Relaxed structures: La2Pt2Ge3

In La2Pt2Ge3, one La atom in 8 (9-fold site) was replaced by K, Ca or Y. All runs used one cell of 28 atoms, in which the atoms and the lattice relaxed.

La2Pt2Ge3 (P21/m), relaxed in HSE12s:
{"group": "P2_1/m", "cell": {"a": 4.397, "b": 7.123, "c": 9.584, "beta": 103.26}, "sites": [["Ge", "2e", 0.2253, 0.25, 0.4505], ["Ge", "4f", 0.4377, 0.068, 0.8761], ["La", "2e", 0.0552, 0.25, 0.1104], ["La", "2e", 0.1559, 0.75, 0.3115], ["Pt", "4f", 0.3043, 0.5488, 0.609]]}

K substituting for La (9-fold site) in La2Pt2Ge3 (P21/m), 1 in 8, relaxed in r2SCAN:
28
Lattice="4.4507 0.0008 7.1369 4.4507 0.0008 -7.1369 2.2271 9.3512 0" pbc="T T T"
La 4.45 2.926 -5.421
La 6.678 8.294 -5.38
Ge 6.679 5.14 -5.339
Pt 4.442 5.715 -3.937
Pt 6.633 3.629 -3.222
Ge 4.485 8.18 -3.092
Ge 8.872 8.183 -3.086
La 4.45 1.071 -1.784
Ge 4.436 4.218 -1.784
La 6.674 6.408 -1.784
Ge 4.485 8.18 -0.477
Ge 8.872 8.183 -0.482
Pt 6.633 3.629 -0.347
Pt 2.26 3.667 -0.34
Pt 8.92 5.728 0.34
Pt 4.442 5.715 0.368
Ge 2.273 1.15 0.518
Ge 6.628 1.142 0.523
Ge 6.679 5.14 1.77
La 6.678 8.294 1.811
La 4.45 2.926 1.852
Ge 2.177 1.141 3.046
Ge 6.724 1.15 3.05
Pt 4.469 5.728 3.229
Pt 6.711 3.668 3.908
K 4.45 1.076 5.353
Ge 4.466 4.219 5.353
La 6.684 6.439 5.353

K substituting for La (9-fold site) in La2Pt2Ge3 (P21/m), 1 in 8, relaxed in PBEsol:
28
Lattice="4.3851 -0.0003 7.1035 4.3851 -0.0003 -7.1035 2.1919 9.2613 0" pbc="T T T"
La 4.385 2.889 -5.391
Ge 6.579 5.106 -5.318
La 6.576 8.219 -5.349
Pt 4.381 5.651 -3.916
Pt 6.543 3.604 -3.206
Ge 4.407 8.096 -3.085
Ge 8.747 8.1 -3.08
La 4.386 1.054 -1.776
Ge 4.376 4.168 -1.776
La 6.576 6.362 -1.776
Ge 4.407 8.096 -0.467
Ge 8.747 8.1 -0.471
Pt 2.224 3.629 -0.34
Pt 6.543 3.604 -0.345
Pt 8.776 5.659 0.339
Pt 4.381 5.651 0.364
Ge 2.238 1.146 0.511
Ge 6.532 1.14 0.515
La 4.385 2.889 1.839
Ge 6.579 5.106 1.766
La 6.576 8.219 1.797
Ge 2.147 1.141 3.037
Ge 6.623 1.146 3.041
Pt 4.391 5.659 3.213
Pt 6.609 3.629 3.892
K 4.385 1.053 5.328
Ge 4.39 4.154 5.328
La 6.579 6.378 5.328

K substituting for La (9-fold site) in La2Pt2Ge3 (P21/m), 1 in 8, relaxed in HSE12s:
28
Lattice="4.4318 0.0007 7.1402 4.4318 0.0007 -7.1402 2.2175 9.3124 0" pbc="T T T"
La 4.431 2.909 -5.41
La 6.65 8.269 -5.379
Ge 6.649 5.111 -5.343
Pt 4.423 5.681 -3.939
Pt 6.609 3.631 -3.224
Ge 4.461 8.146 -3.09
Ge 8.839 8.144 -3.086
La 4.433 1.053 -1.785
Ge 4.418 4.21 -1.785
La 6.645 6.388 -1.785
Ge 4.461 8.146 -0.48
Ge 8.839 8.144 -0.484
Pt 6.609 3.631 -0.346
Pt 2.25 3.664 -0.339
Pt 8.877 5.683 0.338
Pt 4.423 5.681 0.369
Ge 2.253 1.147 0.519
Ge 6.611 1.138 0.525
La 4.431 2.909 1.84
Ge 6.649 5.111 1.773
La 6.65 8.269 1.809
Ge 2.179 1.137 3.045
Ge 6.684 1.147 3.051
Pt 4.445 5.682 3.232
Pt 6.682 3.665 3.909
K 4.431 1.077 5.355
Ge 4.448 4.21 5.355
La 6.655 6.414 5.355

K substituting for La (9-fold site) in La2Pt2Ge3 (P21/m), 1 in 8, relaxed in HSE06:
28
Lattice="4.4276 0.0007 7.1468 4.4276 0.0007 -7.1468 2.2153 9.3144 0" pbc="T T T"
La 4.427 2.909 -5.415
La 6.644 8.275 -5.383
Ge 6.643 5.117 -5.348
Pt 4.419 5.683 -3.943
Pt 6.602 3.63 -3.227
Ge 4.459 8.145 -3.095
Ge 8.829 8.144 -3.091
La 4.43 1.053 -1.787
Ge 4.415 4.209 -1.787
La 6.639 6.391 -1.787
Ge 4.459 8.145 -0.479
Ge 8.829 8.144 -0.482
Pt 6.602 3.63 -0.346
Pt 2.249 3.663 -0.339
Pt 8.868 5.684 0.339
Pt 4.419 5.683 0.369
Ge 2.251 1.149 0.518
Ge 6.605 1.14 0.526
La 4.427 2.909 1.842
Ge 6.643 5.117 1.775
La 6.644 8.275 1.81
Ge 2.177 1.139 3.047
Ge 6.678 1.15 3.055
Pt 4.441 5.683 3.234
Pt 6.676 3.664 3.913
K 4.426 1.072 5.36
Ge 4.442 4.203 5.36
La 6.648 6.415 5.36

Ca substituting for La (9-fold site) in La2Pt2Ge3 (P21/m), 1 in 8, relaxed in r2SCAN:
28
Lattice="4.4131 -0.0004 7.1222 4.4131 -0.0004 -7.1222 2.2058 9.356 0" pbc="T T T"
La 4.413 2.92 -5.349
Ge 6.62 5.155 -5.341
La 6.619 8.323 -5.347
Pt 4.411 5.715 -3.913
Pt 6.629 3.632 -3.212
Ge 4.399 8.201 -3.079
Ge 8.834 8.197 -3.08
La 4.414 1.064 -1.781
Ge 4.41 4.209 -1.781
La 6.62 6.435 -1.781
Ge 4.399 8.201 -0.482
Ge 8.834 8.197 -0.481
Pt 2.2 3.635 -0.347
Pt 6.629 3.632 -0.349
Pt 8.825 5.706 0.344
Pt 4.411 5.715 0.352
Ge 2.201 1.156 0.488
Ge 6.628 1.154 0.491
La 4.413 2.92 1.788
Ge 6.62 5.155 1.78
La 6.619 8.323 1.786
Ge 2.215 1.155 3.07
Ge 6.614 1.156 3.073
Pt 4.412 5.707 3.217
Pt 6.613 3.635 3.908
Ca 4.413 1.062 5.342
Ge 4.416 4.185 5.342
La 6.617 6.429 5.342

Ca substituting for La (9-fold site) in La2Pt2Ge3 (P21/m), 1 in 8, relaxed in PBEsol:
28
Lattice="4.3536 -0.0003 7.083 4.3536 -0.0003 -7.083 2.1762 9.2674 0" pbc="T T T"
La 4.354 2.887 -5.32
Ge 6.53 5.122 -5.312
La 6.53 8.25 -5.314
Pt 4.354 5.658 -3.892
Pt 6.534 3.605 -3.195
Ge 4.342 8.116 -3.067
Ge 8.714 8.113 -3.068
La 4.355 1.042 -1.771
Ge 4.351 4.155 -1.771
La 6.532 6.383 -1.771
Ge 4.342 8.116 -0.475
Ge 8.714 8.113 -0.474
Pt 2.174 3.606 -0.345
Pt 6.534 3.605 -0.347
Pt 8.706 5.649 0.342
Pt 4.354 5.658 0.35
Ge 6.536 1.149 0.485
Ge 2.173 1.151 0.482
La 4.354 2.887 1.779
Ge 6.53 5.122 1.771
La 6.53 8.25 1.773
Ge 2.183 1.15 3.057
Ge 6.527 1.15 3.06
Pt 4.353 5.65 3.199
Pt 6.528 3.606 3.887
Ca 4.353 1.035 5.312
Ge 4.355 4.132 5.312
La 6.528 6.374 5.312

Ca substituting for La (9-fold site) in La2Pt2Ge3 (P21/m), 1 in 8, relaxed in HSE12s:
28
Lattice="4.3964 -0.0005 7.1199 4.3964 -0.0005 -7.1199 2.1972 9.3169 0" pbc="T T T"
La 4.396 2.904 -5.345
Ge 6.594 5.123 -5.335
La 6.593 8.295 -5.346
Pt 4.393 5.676 -3.914
Pt 6.603 3.63 -3.21
Ge 4.385 8.163 -3.077
Ge 8.797 8.158 -3.078
La 4.398 1.046 -1.78
Ge 4.391 4.202 -1.78
La 6.594 6.411 -1.78
Ge 4.385 8.163 -0.483
Ge 8.797 8.158 -0.482
Pt 2.192 3.64 -0.346
Pt 6.603 3.63 -0.35
Pt 8.794 5.667 0.344
Pt 4.393 5.676 0.354
Ge 6.603 1.15 0.496
Ge 2.193 1.155 0.491
La 4.396 2.904 1.785
Ge 6.594 5.123 1.775
La 6.593 8.295 1.786
Ge 2.207 1.15 3.064
Ge 6.59 1.154 3.069
Pt 4.397 5.667 3.216
Pt 6.589 3.639 3.906
Ca 4.394 1.05 5.34
Ge 4.401 4.184 5.34
La 6.593 6.409 5.34

Ca substituting for La (9-fold site) in La2Pt2Ge3 (P21/m), 1 in 8, relaxed in HSE06:
28
Lattice="4.3916 -0.0005 7.1264 4.3916 -0.0005 -7.1264 2.1948 9.3193 0" pbc="T T T"
La 4.392 2.904 -5.352
La 6.586 8.299 -5.351
Ge 6.587 5.129 -5.341
Pt 4.388 5.678 -3.917
Pt 6.593 3.63 -3.213
Ge 4.38 8.164 -3.083
Ge 8.788 8.159 -3.083
La 4.393 1.046 -1.782
Ge 4.387 4.2 -1.782
La 6.587 6.414 -1.782
Ge 4.38 8.164 -0.481
Ge 8.788 8.159 -0.48
Pt 6.593 3.63 -0.35
Pt 2.193 3.639 -0.347
Pt 8.783 5.67 0.344
Pt 4.388 5.678 0.354
Ge 2.193 1.156 0.492
Ge 6.595 1.152 0.496
La 4.392 2.904 1.789
Ge 6.587 5.129 1.778
La 6.586 8.299 1.788
Ge 2.203 1.152 3.067
Ge 6.584 1.155 3.071
Pt 4.392 5.67 3.219
Pt 6.584 3.638 3.91
Ca 4.39 1.048 5.345
Ge 4.396 4.18 5.345
La 6.585 6.411 5.345

Y substituting for La (9-fold site) in La2Pt2Ge3 (P21/m), 1 in 8, relaxed in r2SCAN:
28
Lattice="4.3962 -0.0001 7.1009 4.3962 -0.0001 -7.1009 2.1978 9.3641 0" pbc="T T T"
La 4.396 2.917 -5.311
Ge 6.595 5.16 -5.331
La 6.594 8.333 -5.317
Pt 4.401 5.732 -3.894
Pt 6.607 3.644 -3.203
Ge 4.378 8.219 -3.062
Ge 8.811 8.216 -3.067
La 4.397 1.059 -1.775
Ge 4.399 4.213 -1.775
La 6.604 6.451 -1.775
Ge 4.378 8.219 -0.488
Ge 8.811 8.216 -0.484
Pt 2.183 3.631 -0.349
Pt 6.607 3.644 -0.347
Pt 4.401 5.732 0.343
Pt 8.789 5.704 0.347
Ge 2.163 1.164 0.453
Ge 6.629 1.167 0.454
La 4.396 2.917 1.76
Ge 6.595 5.16 1.78
La 6.594 8.333 1.767
Ge 2.233 1.167 3.097
Ge 6.559 1.164 3.097
Pt 4.393 5.704 3.204
Pt 6.579 3.631 3.9
Y 4.398 1.007 5.326
Ge 4.392 4.154 5.326
La 6.585 6.433 5.326

Y substituting for La (9-fold site) in La2Pt2Ge3 (P21/m), 1 in 8, relaxed in PBEsol:
28
Lattice="4.3387 0 7.0607 4.3387 0 -7.0607 2.1693 9.2711 0" pbc="T T T"
La 4.339 2.882 -5.282
Ge 6.509 5.125 -5.301
La 6.508 8.259 -5.287
Pt 4.343 5.67 -3.873
Pt 6.517 3.614 -3.186
Ge 8.694 8.127 -3.054
Ge 4.322 8.13 -3.05
La 4.339 1.036 -1.765
Ge 4.34 4.154 -1.765
La 6.516 6.394 -1.765
Ge 4.322 8.13 -0.481
Ge 8.694 8.127 -0.476
Pt 2.158 3.602 -0.347
Pt 6.517 3.614 -0.345
Pt 8.675 5.648 0.343
Pt 4.343 5.67 0.342
Ge 6.541 1.159 0.45
Ge 2.137 1.156 0.451
La 4.339 2.882 1.752
Ge 6.509 5.125 1.77
La 6.508 8.259 1.757
Ge 2.202 1.159 3.081
Ge 6.476 1.156 3.079
Pt 4.336 5.648 3.187
Pt 6.497 3.602 3.877
Y 4.34 0.986 5.296
Ge 4.335 4.103 5.296
La 6.5 6.377 5.296

Y substituting for La (9-fold site) in La2Pt2Ge3 (P21/m), 1 in 8, relaxed in HSE12s:
28
Lattice="4.3789 -0.0002 7.0953 4.3789 -0.0002 -7.0953 2.1889 9.3216 0" pbc="T T T"
La 4.378 2.899 -5.309
Ge 6.568 5.128 -5.324
La 6.568 8.306 -5.315
Pt 4.382 5.687 -3.892
Pt 6.58 3.644 -3.2
Ge 4.362 8.178 -3.058
Ge 8.776 8.176 -3.062
La 4.38 1.042 -1.774
Ge 4.381 4.203 -1.774
La 6.578 6.426 -1.774
Ge 4.362 8.178 -0.489
Ge 8.776 8.176 -0.486
Pt 2.174 3.634 -0.349
Pt 6.58 3.644 -0.348
Pt 4.382 5.687 0.344
Pt 8.756 5.663 0.346
Ge 2.158 1.161 0.459
Ge 6.598 1.164 0.461
La 4.378 2.899 1.762
Ge 6.568 5.128 1.777
La 6.568 8.306 1.768
Ge 2.219 1.164 3.087
Ge 6.537 1.161 3.088
Pt 4.377 5.664 3.202
Pt 6.553 3.633 3.896
Y 4.38 0.984 5.321
Ge 4.375 4.15 5.321
La 6.56 6.411 5.321

Y substituting for La (9-fold site) in La2Pt2Ge3 (P21/m), 1 in 8, relaxed in HSE06:
28
Lattice="4.3741 -0.0003 7.1017 4.3741 -0.0003 -7.1017 2.1863 9.3247 0" pbc="T T T"
La 4.373 2.899 -5.314
Ge 6.56 5.133 -5.329
La 6.56 8.312 -5.32
Pt 4.376 5.69 -3.895
Pt 6.573 3.643 -3.202
Ge 4.358 8.179 -3.063
Ge 8.766 8.176 -3.066
La 4.375 1.038 -1.775
Ge 4.376 4.2 -1.775
La 6.57 6.429 -1.775
Ge 4.358 8.179 -0.488
Ge 8.766 8.176 -0.485
Pt 2.173 3.635 -0.349
Pt 6.573 3.643 -0.348
Pt 4.376 5.69 0.344
Pt 8.746 5.667 0.347
Ge 2.155 1.163 0.458
Ge 6.589 1.164 0.461
La 4.373 2.899 1.763
Ge 6.56 5.133 1.778
La 6.56 8.312 1.769
Ge 2.215 1.165 3.09
Ge 6.529 1.163 3.093
Pt 4.372 5.668 3.204
Pt 6.548 3.635 3.9
Y 4.375 0.981 5.326
Ge 4.371 4.149 5.326
La 6.553 6.414 5.326
